Relaxed structures from a DFT study of Sb on Al's site in Y3Al5O12 (Ia-3d)

They can include metastable forms and reference structures, such as a clean host or a free molecule. Learned potentials proposed many of the starting structures, and made any amorphous part.

A periodic cell (Al19O48SbY12, charge +2), relaxed in r2SCAN:
80
Lattice="6.0052 6.0052 -6.0052 6.0052 6.0052 6.0052 6.0052 -6.0052 -6.0052" pbc="T T T"
O 11.652 0.606 -10.182
Al 10.488 -0.023 -8.955
O 13.225 2.397 -8.634
O 9.375 1.215 -8.4
Al 12.002 2.989 -7.5
O 8.383 3.384 -7.225
O 7.785 -0.368 -6.62
O 6.612 -4.174 -6.369
O 11.399 1.779 -6.374
O 12.609 4.21 -6.375
Al 8.995 -1.493 -6.016
Al 6.006 0 -6.007
Y 8.996 1.499 -6.023
Al 9.064 4.48 -6.03
Y 14.896 4.464 -6.031
O 6.607 1.776 -5.646
O 10.216 -0.368 -5.409
O 7.837 5.643 -5.401
O 13.787 6.367 -5.405
O 8.402 -2.626 -4.793
O 14.402 2.624 -4.791
O 9.62 3.366 -4.793
Y 6.031 -2.882 -4.467
Al 6.029 2.948 -4.48
Y 11.997 2.993 -4.506
O 6.375 -0.596 -4.211
O 12.374 0.602 -4.231
O 11.643 5.393 -4.228
O 8.631 1.215 -3.617
O 15.397 4.787 -3.63
O 9.385 7.22 -3.612
O 4.791 2.391 -3.368
O 7.226 3.629 -3.386
O 13.228 8.395 -3.384
Y 10.471 -0.025 -3.122
Al 3.004 -3.003 -3.004
Y 4.505 0.014 -2.995
Al 7.501 0.01 -2.991
Al 3.004 3.003 -3.004
Al 9.01 3.003 -3.004
Al 10.516 5.996 -3.018
Y 13.511 5.99 -3.014
Y 7.551 6.03 -2.886
O 4.792 -2.39 -2.625
O 10.793 2.376 -2.623
O 13.226 3.614 -2.639
O 8.633 -1.214 -2.397
O 2.623 1.219 -2.378
O 9.388 4.789 -2.391
O 6.374 0.612 -1.78
O 5.646 5.404 -1.777
O 11.642 6.603 -1.798
Y 6.023 3.015 -1.504
Al 11.988 3.058 -1.527
Y 11.988 8.889 -1.546
O 8.399 2.638 -1.217
O 3.617 3.382 -1.217
O 9.616 8.633 -1.216
O 4.231 -0.361 -0.604
O 10.182 0.361 -0.606
O 7.802 6.375 -0.599
O 11.41 4.231 -0.363
Sb 0.002 0 -0.002
Al 6.006 0.001 -0.001
Y 3.121 1.541 0.025
Al 8.955 1.526 0.021
Y 9.021 4.506 0.013
Al 6.007 6.005 -0.001
Al 9.023 7.501 0.007
O 5.409 1.797 0.366
O 6.619 4.226 0.366
O 11.407 10.179 0.36
O 10.233 6.375 0.611
O 9.636 2.621 1.217
Al 6.016 3.017 1.494
O 8.644 4.79 2.39
O 4.791 3.61 2.625
Al 7.533 6.028 2.947
Al 3.004 3.003 3.001
O 6.369 5.4 4.173

A periodic cell (Al19O48SbY12), relaxed in r2SCAN:
80
Lattice="6.0052 6.0052 -6.0052 6.0052 6.0052 6.0052 6.0052 -6.0052 -6.0052" pbc="T T T"
O 11.645 0.783 -9.987
Al 10.492 0.017 -8.907
O 13.251 2.428 -8.618
O 9.333 1.221 -8.356
Al 12.004 2.994 -7.514
O 8.418 3.406 -7.203
O 7.777 -0.4 -6.617
O 6.791 -3.974 -6.373
O 11.401 1.771 -6.407
O 12.602 4.207 -6.375
Y 14.933 4.48 -6.054
Al 8.999 -1.509 -6.015
Al 6.006 0.001 -6.007
Y 8.987 1.499 -6.014
Al 9.114 4.486 -5.989
O 6.651 1.746 -5.644
O 10.214 -0.369 -5.417
O 13.757 6.369 -5.362
O 8.037 5.638 -5.221
O 8.435 -2.61 -4.766
O 14.407 2.633 -4.787
O 9.664 3.326 -4.785
Y 6.054 -2.92 -4.48
Al 5.989 2.898 -4.487
Y 12.004 2.978 -4.511
O 12.376 0.645 -4.262
O 6.377 -0.589 -4.209
O 11.612 5.397 -4.237
O 8.641 1.219 -3.612
O 15.417 4.808 -3.595
O 9.4 7.247 -3.578
O 7.203 3.593 -3.408
O 13.231 8.402 -3.373
O 4.785 2.347 -3.327
Y 10.488 -0.049 -3.086
Al 3.004 -3.002 -3.004
Y 4.51 0.007 -2.98
Al 7.515 0.008 -2.994
Al 3.004 3.002 -3.004
Al 9.009 3.002 -3.004
Al 10.503 5.998 -3.015
Y 13.51 5.999 -3.028
Y 7.531 6.053 -2.924
O 13.232 3.658 -2.682
O 4.787 -2.396 -2.634
O 10.816 2.412 -2.601
O 8.619 -1.24 -2.43
O 2.6 1.196 -2.414
O 9.379 4.786 -2.398
O 6.408 0.61 -1.771
O 11.642 6.594 -1.8
O 5.642 5.361 -1.748
Y 6.014 3.027 -1.501
Al 12.029 3.108 -1.521
Y 11.964 8.928 -1.527
O 8.355 2.679 -1.223
O 3.61 3.372 -1.221
O 9.583 8.617 -1.242
O 9.984 0.367 -0.784
O 4.261 -0.363 -0.646
O 7.805 6.375 -0.592
O 11.367 4.26 -0.365
Sb 0.002 0.001 -0.002
Al 6.007 0 -0.002
Y 3.086 1.526 0.048
Al 8.905 1.52 -0.018
Y 9.031 4.506 0.005
Al 6.007 6.006 -0.002
Al 9.019 7.515 0.006
O 5.417 1.799 0.367
O 6.616 4.234 0.398
O 11.227 9.983 0.366
O 10.241 6.406 0.607
O 9.6 2.6 1.195
Al 6.014 3.013 1.507
O 8.687 4.785 2.346
O 4.765 3.576 2.609
Al 7.525 5.988 2.897
Al 3.003 3.003 3.001
O 6.372 5.217 3.971

A periodic cell (Al19O48SbY12, charge +1, atomic moments summing to 0.9 μB), relaxed in r2SCAN:
80
Lattice="6.0052 6.0052 -6.0052 6.0052 6.0052 6.0052 6.0052 -6.0052 -6.0052" pbc="T T T"
O 11.645 0.703 -10.076
Al 10.487 -0.003 -8.927
O 13.24 2.411 -8.625
O 9.352 1.22 -8.375
Al 12.004 2.991 -7.507
O 8.4 3.396 -7.215
O 7.781 -0.385 -6.619
O 6.708 -4.069 -6.373
O 11.399 1.775 -6.392
O 12.606 4.209 -6.376
Al 8.998 -1.501 -6.015
Al 6.007 0 -6.007
Y 8.992 1.499 -6.018
Al 9.092 4.481 -6.01
Y 14.915 4.472 -6.041
O 6.631 1.758 -5.645
O 10.216 -0.369 -5.413
O 13.77 6.368 -5.383
O 7.942 5.639 -5.305
O 8.418 -2.618 -4.779
O 14.407 2.628 -4.789
O 9.643 3.346 -4.787
Y 6.041 -2.903 -4.472
Al 6.01 2.92 -4.483
Y 12 2.984 -4.509
O 6.377 -0.594 -4.211
O 12.375 0.624 -4.249
O 11.627 5.393 -4.233
O 8.634 1.218 -3.613
O 15.408 4.797 -3.613
O 9.394 7.233 -3.596
O 7.214 3.612 -3.397
O 13.229 8.4 -3.379
O 4.788 2.368 -3.347
Y 10.478 -0.034 -3.103
Al 3.004 -3.002 -3.004
Y 4.509 0.011 -2.986
Al 7.507 0.008 -2.992
Al 3.004 3.003 -3.005
Al 9.009 3.003 -3.004
Al 10.511 5.998 -3.017
Y 13.511 5.994 -3.023
Y 7.54 6.04 -2.906
O 13.23 3.637 -2.662
O 4.789 -2.395 -2.629
O 10.804 2.394 -2.612
O 8.625 -1.227 -2.413
O 2.611 1.208 -2.396
O 9.384 4.788 -2.396
O 6.392 0.612 -1.775
O 5.643 5.381 -1.76
O 11.643 6.599 -1.798
Y 6.018 3.021 -1.501
Al 12.008 3.086 -1.526
Y 11.978 8.909 -1.535
O 8.375 2.66 -1.221
O 3.612 3.377 -1.22
O 9.601 8.623 -1.23
O 10.076 0.367 -0.703
O 4.248 -0.362 -0.625
O 7.803 6.374 -0.596
O 11.388 4.247 -0.364
Sb 0.001 0 -0.001
Al 6.007 0 -0.002
Y 3.103 1.534 0.032
Al 8.926 1.525 0.002
Y 9.027 4.506 0.01
Al 6.007 6.006 -0.002
Al 9.021 7.506 0.006
O 5.412 1.797 0.367
O 6.619 4.231 0.383
O 11.31 10.075 0.364
O 10.238 6.39 0.61
O 9.618 2.61 1.206
Al 6.015 3.014 1.499
O 8.666 4.787 2.367
O 4.78 3.594 2.616
Al 7.531 6.009 2.919
Al 3.004 3.003 3.001
O 6.372 5.303 4.068

A periodic cell (Al19O48SbY12, charge +2), relaxed in r2SCAN:
80
Lattice="6.0052 6.0052 -6.0052 6.0052 6.0052 6.0052 6.0052 -6.0052 -6.0052" pbc="T T T"
O 11.624 0.617 -10.223
Al 10.509 0 -9.009
Al 9.019 3.002 -8.998
O 13.22 2.407 -8.652
O 9.397 1.216 -8.391
Al 12.001 3.009 -7.514
O 8.414 3.375 -7.213
O 7.798 -0.357 -6.604
O 6.601 -4.21 -6.38
O 11.407 1.779 -6.387
O 12.61 4.218 -6.374
Al 9.018 -1.494 -6
Y 9.016 1.507 -5.999
Al 9.003 4.514 -6.002
Y 15.024 4.497 -6.013
Al 6.037 -0.014 -5.924
O 6.604 1.787 -5.638
O 10.229 -0.365 -5.391
O 7.787 5.646 -5.384
O 13.804 6.363 -5.409
O 8.41 -2.634 -4.79
O 14.419 2.63 -4.799
O 9.617 3.416 -4.756
Y 5.996 -2.996 -4.516
Y 12.067 2.913 -4.521
Al 5.995 2.997 -4.498
O 11.722 5.342 -4.251
O 6.375 -0.624 -4.201
O 12.387 0.598 -4.223
O 9.297 7.251 -3.667
O 8.639 1.197 -3.628
O 15.402 4.79 -3.621
O 4.785 2.388 -3.368
O 7.215 3.598 -3.36
O 13.232 8.384 -3.363
Al 8.976 -2.919 -2.99
Y 4.494 0 -3.004
Al 7.507 0 -3.004
Y 10.518 0 -3.003
Al 8.977 2.92 -3.017
Al 3.014 3.003 -3.014
Y 7.38 6.004 -3.003
Sb 10.508 6.004 -3.003
Y 13.643 6.005 -3.003
O 10.796 2.416 -2.652
O 4.786 -2.388 -2.639
O 13.232 3.626 -2.644
O 8.638 -1.197 -2.379
O 2.626 1.22 -2.406
O 9.297 4.758 -2.34
O 6.375 0.623 -1.807
O 5.618 5.388 -1.788
O 11.721 6.669 -1.757
Y 5.997 2.996 -1.494
Al 12.016 3.007 -1.512
Y 12.067 9.099 -1.484
O 9.616 8.594 -1.252
O 8.41 2.634 -1.217
O 3.607 3.384 -1.224
O 4.219 -0.353 -0.587
O 10.229 0.364 -0.615
O 7.787 6.365 -0.624
O 11.402 4.254 -0.416
Al 6.038 0.014 -0.083
Y 2.947 1.519 -0.091
Al 12 0.011 0
Al 9.019 1.495 -0.007
Al 5.995 5.995 -0.001
Al 9.003 7.496 -0.005
Y 8.954 4.486 0.089
O 5.396 1.751 0.414
O 6.601 4.21 0.372
O 11.407 10.231 0.38
O 10.224 6.358 0.585
O 9.612 2.621 1.223
Al 6.012 2.998 1.511
O 8.631 4.785 2.404
O 4.79 3.588 2.65
Al 7.507 6.005 3.002
O 6.382 5.408 4.221

A periodic cell (Al19O48SbY12), relaxed in r2SCAN:
80
Lattice="6.0052 6.0052 -6.0052 6.0052 6.0052 6.0052 6.0052 -6.0052 -6.0052" pbc="T T T"
O 11.617 0.598 -10.226
Al 10.508 0.001 -9
O 13.153 2.425 -8.651
O 9.415 1.241 -8.396
Al 11.955 3.001 -7.519
O 8.413 3.384 -7.198
O 7.794 -0.341 -6.621
O 12.696 4.189 -6.497
O 6.605 -4.226 -6.354
O 11.371 1.798 -6.363
Al 9.009 -1.478 -6.018
Al 11.987 0.002 -5.99
Y 9.007 1.526 -5.984
Al 9.02 4.519 -5.98
Y 15.013 4.522 -5.979
Al 6.016 5.995 -5.998
O 6.567 1.776 -5.666
O 13.886 6.418 -5.482
O 10.216 -0.352 -5.394
O 7.79 5.638 -5.39
O 8.351 -2.557 -4.807
O 14.438 2.626 -4.769
O 9.612 3.4 -4.743
Y 5.989 -2.981 -4.507
Y 12.122 2.944 -4.519
Al 5.974 2.98 -4.51
O 12.172 5.162 -4.349
O 6.356 -0.591 -4.228
O 12.386 0.582 -4.199
O 8.632 1.219 -3.627
O 15.406 4.775 -3.581
O 9.156 7.401 -3.623
O 4.779 2.373 -3.362
O 7.182 3.57 -3.38
O 13.236 8.409 -3.354
Sb 10.448 5.854 -3.334
Al 3 -2.992 -2.992
Al 8.946 -2.909 -2.991
Y 4.498 -0.008 -2.993
Al 7.498 0.011 -3.027
Y 10.514 0.013 -2.994
Al 3.02 2.986 -2.973
Al 8.958 2.973 -2.985
Y 13.594 6.005 -2.96
Y 7.418 6.061 -2.955
O 4.755 -2.367 -2.637
O 10.795 2.437 -2.642
O 13.285 3.543 -2.557
O 8.643 -1.17 -2.406
O 2.643 1.191 -2.366
O 9.149 4.746 -2.221
O 11.628 6.598 -1.852
O 6.375 0.618 -1.811
O 5.611 5.407 -1.765
Y 6.017 2.975 -1.494
Al 12.018 2.988 -1.491
Y 11.992 9.031 -1.506
O 8.388 2.598 -1.216
O 3.648 3.367 -1.186
O 9.593 8.664 -1.222
O 4.265 -0.378 -0.556
O 10.276 0.374 -0.634
O 7.742 6.423 -0.573
O 11.404 4.227 -0.392
Al 6.127 -0.036 -0.061
Y 2.979 1.524 0.01
Al 9.086 1.522 -0.028
Y 8.954 4.508 0.039
Al 11.989 5.992 -0.007
Al 9.004 7.519 -0.014
O 5.43 1.723 0.432
O 6.591 4.209 0.371
O 11.398 10.219 0.376
O 10.205 6.369 0.583
O 9.631 2.652 1.212
Al 6.011 2.993 1.515
O 8.623 4.788 2.407
O 4.781 3.617 2.625
Al 7.509 5.996 3.026
O 6.382 5.382 4.228

A periodic cell (Al19O48SbY12, charge -2), relaxed in r2SCAN:
80
Lattice="6.0052 6.0052 -6.0052 6.0052 6.0052 6.0052 6.0052 -6.0052 -6.0052" pbc="T T T"
O 11.676 0.605 -10.248
Al 10.574 0.011 -9.017
Al 9.025 3.005 -8.989
O 13.162 2.458 -8.632
O 9.438 1.232 -8.413
Al 11.968 3.016 -7.512
O 8.442 3.374 -7.185
O 7.82 -0.319 -6.649
O 12.692 4.201 -6.476
O 6.573 -4.167 -6.419
O 11.364 1.83 -6.355
Al 9.032 -1.445 -6.062
Al 12.022 0.041 -6.019
Y 9.014 1.532 -5.986
Al 9.04 4.529 -5.965
Y 15.024 4.503 -6.005
O 6.595 1.776 -5.651
O 7.782 5.64 -5.46
O 10.249 -0.333 -5.434
O 13.919 6.369 -5.444
O 8.306 -2.419 -4.841
O 14.452 2.653 -4.788
O 9.624 3.402 -4.711
Y 6.036 -3.005 -4.529
Al 5.961 2.968 -4.534
Y 12.078 3.026 -4.486
O 12.081 5.326 -4.445
O 6.346 -0.574 -4.225
O 12.397 0.613 -4.211
O 9.061 7.513 -3.845
O 8.623 1.169 -3.672
O 15.446 4.788 -3.583
O 4.783 2.373 -3.368
O 7.186 3.494 -3.438
O 13.251 8.419 -3.377
Al 8.942 -2.925 -3.054
Y 4.5 -0.007 -2.988
Al 7.502 -0.022 -3.034
Y 10.526 -0.002 -3.017
Al 3.038 2.985 -2.989
Sb 10.614 5.362 -3.01
Y 13.593 6.009 -3.002
Y 7.628 6.082 -3.045
Al 8.901 2.869 -2.923
O 4.767 -2.368 -2.644
O 10.728 2.242 -2.578
O 13.322 3.526 -2.599
O 8.655 -1.187 -2.401
O 2.662 1.196 -2.405
O 8.86 4.546 -2.024
O 6.375 0.591 -1.835
O 5.684 5.426 -1.793
O 11.725 6.68 -1.772
Al 11.932 3.112 -1.567
Y 6.052 3.048 -1.519
Y 11.981 8.98 -1.525
O 9.601 8.647 -1.254
O 8.307 2.417 -1.193
O 3.671 3.389 -1.207
O 4.261 -0.37 -0.586
O 10.283 0.324 -0.609
O 7.755 6.458 -0.553
O 11.379 4.247 -0.304
Al 6.116 0.018 -0.092
Al 9.106 1.471 0.001
Y 3.007 1.552 0.04
Al 12.008 6.017 0.001
Al 9.012 7.529 -0.019
Y 8.926 4.491 0.097
O 5.466 1.778 0.337
O 11.402 10.198 0.345
O 6.601 4.232 0.386
O 10.201 6.385 0.599
O 9.637 2.627 1.219
Al 6.008 2.982 1.494
O 8.623 4.784 2.439
O 4.791 3.617 2.602
Al 7.508 6.019 3.019
O 6.381 5.382 4.202
Al 6.032 6.019 5.976

A periodic cell (Al19O48SbY12, charge -1, atomic moments summing to 0.6 μB), relaxed in r2SCAN:
80
Lattice="6.0052 6.0052 -6.0052 6.0052 6.0052 6.0052 6.0052 -6.0052 -6.0052" pbc="T T T"
O 11.618 0.604 -10.24
Al 10.515 0.005 -9.009
O 13.171 2.418 -8.671
O 9.407 1.238 -8.407
Al 11.976 2.996 -7.533
O 8.426 3.383 -7.191
O 7.8 -0.36 -6.621
O 12.707 4.184 -6.504
O 6.591 -4.19 -6.379
O 11.363 1.815 -6.369
Al 9.015 -1.487 -6.018
Al 11.993 0.024 -6
Y 8.993 1.515 -5.992
Al 9.034 4.524 -5.961
Y 15.026 4.524 -5.986
O 6.583 1.775 -5.651
O 13.91 6.402 -5.478
O 10.222 -0.351 -5.406
O 7.783 5.653 -5.425
O 8.381 -2.579 -4.802
O 14.425 2.645 -4.77
O 9.602 3.364 -4.74
Y 6.001 -2.977 -4.535
Al 5.946 2.968 -4.527
Y 12.077 2.993 -4.51
O 12.143 5.267 -4.449
O 6.354 -0.599 -4.241
O 12.38 0.61 -4.2
O 8.627 1.19 -3.645
O 15.404 4.78 -3.578
O 9.258 7.363 -3.574
O 4.758 2.372 -3.367
O 7.16 3.516 -3.42
O 13.255 8.429 -3.384
Sb 10.514 5.57 -3.183
Al 3.01 -2.987 -2.995
Al 8.983 -2.948 -2.989
Y 4.49 -0.003 -3.002
Al 7.5 -0.015 -3.04
Y 10.516 0.013 -2.997
Al 8.906 2.93 -2.959
Al 3.005 2.986 -2.971
Y 13.571 6.025 -2.99
Y 7.475 6.074 -2.997
O 4.771 -2.379 -2.653
O 10.751 2.369 -2.613
O 13.265 3.554 -2.594
O 8.65 -1.191 -2.418
O 2.645 1.199 -2.366
O 8.892 4.662 -2.119
O 6.374 0.608 -1.842
O 5.629 5.42 -1.782
O 11.705 6.723 -1.82
Y 6.027 3.019 -1.516
Al 11.977 3.037 -1.519
Y 12.003 9.018 -1.516
O 8.34 2.518 -1.203
O 3.641 3.361 -1.189
O 9.597 8.68 -1.204
O 4.27 -0.39 -0.603
O 10.281 0.359 -0.634
O 7.729 6.463 -0.551
O 11.38 4.247 -0.375
Al 6.13 -0.008 -0.105
Al 0.016 0.008 -0.015
Al 9.1 1.506 -0.021
Y 8.922 4.508 0.046
Al 11.991 6.016 -0.031
Al 8.999 7.532 -0.006
Y 3.041 1.501 0.068
O 5.448 1.757 0.369
O 6.586 4.228 0.371
O 11.398 10.218 0.364
O 10.2 6.379 0.58
O 9.638 2.652 1.205
Al 6.01 2.992 1.499
O 8.624 4.797 2.417
O 4.798 3.625 2.62
Al 7.508 6.016 3.024
O 6.382 5.394 4.216

A periodic cell (Al19O48SbY12, charge +1, atomic moments summing to 0.8 μB), relaxed in r2SCAN:
80
Lattice="6.0052 6.0052 -6.0052 6.0052 6.0052 6.0052 6.0052 -6.0052 -6.0052" pbc="T T T"
O 11.624 0.607 -10.225
Al 10.513 -0.001 -9.006
Al 9.014 3.006 -8.997
O 13.184 2.422 -8.65
O 9.411 1.227 -8.394
Al 11.981 3.007 -7.513
O 8.413 3.378 -7.203
O 7.797 -0.345 -6.618
O 6.606 -4.22 -6.369
O 11.39 1.791 -6.37
O 12.662 4.201 -6.43
Al 9.014 -1.483 -6.01
Al 6.005 -0.012 -5.975
Al 11.993 -0.007 -5.998
Y 9.011 1.516 -5.99
Al 9.01 4.518 -5.994
Y 15.027 4.508 -6.001
Al 6.006 6.004 -6.003
O 6.585 1.782 -5.654
O 10.222 -0.356 -5.39
O 7.786 5.64 -5.391
O 13.849 6.382 -5.441
O 8.374 -2.586 -4.799
O 14.426 2.628 -4.785
O 9.617 3.418 -4.748
Y 5.993 -2.99 -4.513
Y 12.095 2.928 -4.518
Al 5.986 2.99 -4.505
O 11.967 5.245 -4.31
O 6.363 -0.6 -4.218
O 12.388 0.591 -4.212
O 8.636 1.215 -3.627
O 15.403 4.785 -3.602
O 9.191 7.343 -3.642
O 4.783 2.381 -3.365
O 7.197 3.585 -3.367
O 13.236 8.396 -3.356
Sb 10.47 5.933 -3.197
Al 8.96 -2.914 -2.992
Y 4.492 -0.002 -3.002
Al 7.502 0.009 -3.018
Y 10.518 0.007 -2.998
Al 3.017 2.996 -2.995
Al 8.972 2.954 -2.996
Y 7.397 6.023 -2.979
Y 13.629 6.006 -2.969
O 4.773 -2.376 -2.636
O 10.799 2.422 -2.648
O 13.261 3.584 -2.602
O 8.641 -1.179 -2.394
O 2.634 1.206 -2.385
O 9.232 4.744 -2.27
O 6.374 0.62 -1.808
O 5.615 5.396 -1.776
O 11.656 6.617 -1.815
Y 6 2.988 -1.492
Al 12.018 2.998 -1.502
Y 12.024 9.055 -1.495
O 8.397 2.614 -1.212
O 3.627 3.375 -1.205
O 9.6 8.636 -1.234
O 4.241 -0.361 -0.566
O 10.252 0.369 -0.625
O 7.763 6.391 -0.598
O 11.406 4.234 -0.396
Al 6.085 -0.012 -0.073
Y 2.96 1.525 -0.038
Al 9.05 1.504 -0.013
Al 9.003 7.506 -0.012
Y 8.96 4.5 0.063
O 5.417 1.736 0.425
O 6.598 4.207 0.373
O 11.404 10.224 0.375
O 10.213 6.363 0.588
O 9.621 2.636 1.219
Al 6.01 2.996 1.516
O 8.629 4.784 2.405
O 4.784 3.601 2.639
Al 7.51 5.999 3.012
O 6.383 5.392 4.222

A periodic cell (Al39O96SbY24, charge +2), relaxed in r2SCAN:
160
Lattice="0 0 -12.0104 0 12.0104 0 12.0104 0 0" pbc="T T T"
Y 3.133 1.548 -11.984
Al 8.952 1.529 -11.982
Al 3.003 4.518 -12.008
Y 8.997 4.514 -12.006
O 11.407 10.175 -11.65
O 5.412 1.796 -11.638
O 6.619 4.221 -11.642
O 0.604 7.78 -11.648
O 7.781 0.363 -11.407
O 4.218 5.639 -11.4
O 10.229 6.373 -11.406
O 1.839 11.651 -11.405
O 9.643 2.622 -10.793
O 2.393 3.378 -10.794
O 8.397 8.633 -10.805
O 3.614 9.38 -10.797
Al 6.019 3.017 -10.503
Y 0.026 3.133 -10.463
Al 0.029 8.952 -10.482
Y 5.996 8.987 -10.5
O 11.652 0.605 -10.174
O 0.372 5.413 -10.215
O 6.374 6.61 -10.223
O 5.638 11.406 -10.228
O 3.378 1.216 -9.617
O 8.647 4.788 -9.616
O 2.628 7.232 -9.615
O 9.389 10.793 -9.642
O 7.233 2.395 -9.383
O 4.792 3.606 -9.379
O 10.797 8.398 -9.38
O 1.218 9.641 -9.388
Al 4.518 0.003 -9.008
Al 3.014 3.014 -8.996
Al 9.01 3.008 -9.004
Al 1.508 6.018 -8.993
Y 4.507 6.008 -8.996
Al 7.507 6 -9.009
Y 10.5 6.016 -8.986
Al 3.007 9.009 -9.003
Al 9.003 9.004 -9.009
Y 7.497 12.006 -8.997
Al 10.483 11.982 -8.952
Y 1.548 0.026 -8.878
O 1.217 2.393 -8.633
O 10.806 3.614 -8.632
O 4.789 8.409 -8.638
O 7.223 9.617 -8.646
O 9.38 1.214 -8.398
O 2.631 4.792 -8.404
O 8.639 7.221 -8.409
O 3.378 10.806 -8.397
O 5.64 0.61 -7.793
O 6.377 5.398 -7.793
O 0.368 6.619 -7.79
O 11.649 11.407 -7.78
Al 0.003 3.002 -7.493
Y 6.008 3.014 -7.503
Y 0.004 8.997 -7.496
Al 6.011 9.009 -7.507
O 3.607 2.631 -7.219
O 8.409 3.372 -7.222
O 2.394 8.646 -7.223
O 9.616 9.383 -7.232
O 1.796 0.372 -6.598
O 10.223 5.636 -6.609
O 4.218 6.378 -6.613
O 7.79 11.642 -6.618
O 11.407 1.782 -6.373
O 0.61 4.218 -6.372
O 6.613 7.793 -6.377
O 5.401 10.223 -6.374
Al 0 0 -6.005
Al 6.005 0 -6.005
Al 3.017 1.508 -5.992
Y 8.987 1.511 -6.015
Y 3.014 4.507 -6.003
Al 9.009 4.504 -6
Al 0 6.005 -6.005
Al 6.005 6.005 -6.005
Al 3.001 7.507 -6.01
Y 8.997 7.503 -6.007
Y 3.024 10.5 -5.995
Al 8.994 10.503 -6.018
O 6.61 1.788 -5.636
O 5.397 4.217 -5.633
O 11.401 7.793 -5.638
O 0.604 10.229 -5.637
O 4.221 0.368 -5.392
O 7.793 5.633 -5.397
O 1.787 6.375 -5.401
O 10.215 11.639 -5.412
O 2.395 2.627 -4.778
O 9.617 3.364 -4.787
O 3.602 8.638 -4.789
O 8.405 9.38 -4.791
Al 6 3.001 -4.504
Y 12.007 3.014 -4.514
Y 6.003 8.997 -4.507
Al 12.008 9.008 -4.518
O 0.363 0.604 -4.231
O 11.643 5.392 -4.22
O 5.634 6.613 -4.217
O 6.372 11.401 -4.218
O 8.634 1.205 -3.613
O 3.372 4.789 -3.602
O 9.38 7.219 -3.606
O 2.631 10.797 -3.613
O 4.787 2.394 -3.364
O 7.222 3.601 -3.372
O 1.205 8.397 -3.378
O 10.795 9.618 -3.377
Al 1.529 0.029 -3.06
Y 10.464 11.985 -3.133
Y 4.514 0.004 -3.013
Al 3.008 3.007 -3.001
Al 9.004 3.001 -3.007
Y 1.511 5.995 -3.024
Al 4.504 6.01 -3.001
Y 7.503 6.003 -3.014
Al 10.503 5.992 -3.017
Al 3.002 9.003 -3.007
Al 8.997 8.997 -3.014
Al 7.493 12.008 -3.002
O 10.793 2.369 -2.622
O 1.214 3.613 -2.631
O 7.219 8.405 -2.631
O 4.779 9.616 -2.627
O 2.622 1.217 -2.369
O 9.383 4.779 -2.395
O 3.364 7.223 -2.394
O 8.633 10.795 -2.393
O 6.373 0.605 -1.782
O 5.636 5.401 -1.787
O 11.639 6.598 -1.796
O 0.361 11.406 -1.837
Y 6.015 3.024 -1.511
Al 11.982 3.06 -1.528
Y 11.985 8.878 -1.547
Al 5.993 8.994 -1.507
O 8.398 2.631 -1.213
O 3.614 3.378 -1.205
O 9.618 8.633 -1.216
O 2.369 9.388 -1.217
O 10.175 0.361 -0.605
O 1.782 5.637 -0.604
O 7.793 6.372 -0.61
O 4.231 11.648 -0.603
O 0.607 1.838 -0.36
O 11.407 4.231 -0.362
O 5.392 7.79 -0.368
O 6.599 10.215 -0.372
Sb 0.003 0.001 -0.001
Al 6.006 0 0
Al 0 6.005 0
Al 6.005 6.005 0
Y 3.014 7.497 -0.004
Al 9.008 7.493 -0.002
Al 3.06 10.482 -0.029
Y 8.879 10.464 -0.025
